Trigonal RbNaZn2P2 from first principles

The starting structure is a calculated one from the Open Quantum Materials Database.

Structure relaxed by HSE06 in the program VASP. Also run on that structure: G0W0@HSE06 (VASP).

Computing times, on virtual CPUs of a shared Intel Xeon server
Method | k-points | One run
HSE06 (VASP) | 6×6×3 | 6.1 min on 16 CPUs
r2SCAN (VASP) | 7×7×3 | 2.5 min on 1 CPU
SCAN (VASP) | 7×7×3 | 3.6 min on 1 CPU
r2SCANh (VASP) | 4×4×2 | 2.1 min on 6 CPUs
G0W0@HSE06 (VASP) | 3×3×1 | 5.7 min on 8 CPUs
evGW0@PBEsol (VASP) | 3×3×1 | 7.5 min on 6 CPUs
RPA@r2SCAN (VASP) | n/a | 94 min on 16 CPUs
One run is the wall time to compute the 6-atom cell from scratch, at fixed geometry with those k-points, plus any analysis of its bands, orbitals and charges, which differs between methods. Semilocal runs correct the energies, forces and stresses of HSE06 (VASP) and r2SCANh (VASP) for a coarse k-mesh, and a single run's time leaves them out. The RPA's time for a cell covers about twenty starts of its program, on the primitive cell and several k-meshes, which count as one run.

The G0W0@HSE06 gap is rough, as its basis and k-mesh aren't fully converged. The formation energy's elemental references include orthorhombic P.

data_RbNaZn2P2
_symmetry_space_group_name_H-M 'P-3m1'
_symmetry_Int_Tables_number 164
_cell_length_a 4.075
_cell_length_b 4.075
_cell_length_c 9.709
_cell_angle_alpha 90
_cell_angle_beta 90
_cell_angle_gamma 120
loop_
_atom_site_label
_atom_site_fract_x
_atom_site_fract_y
_atom_site_fract_z
Na1 0 0 0.5
P1 0.6667 0.3333 0.2787
Zn1 0.3333 0.6667 0.2857
Rb1 0 0 0

At 0 K, PBEsol in the program Quantum ESPRESSO finds no imaginary vibration at the zone centre. The RPA's numerical error is about 5 meV per atom in a crystal with a clear gap and 15 in one without, or at times three times that, so it doesn't resolve smaller differences. In RPA@r2SCAN (VASP), at the HSE06 geometry, this crystal's formation energy from the elements is −0.546 eV/atom.

Method | Band gap (eV) | Formation energy (eV/atom) | Volume per atom (Å³)
HSE06 | 1.61 | −0.479 | 23.27
G0W0@HSE06 | 1.85 | n/a | n/a

In HSE06 the gap is direct; the valence edge is mainly P p and Zn p. The self-consistent evGW0@PBEsol in the program VASP gives a band gap of 1.60 eV. GAM in the program VASP disagrees on the formation energy, giving −0.206 eV/atom. All-electron LDA (VWN) in the program FLEUR disagrees on the band gap, giving 0.66 eV.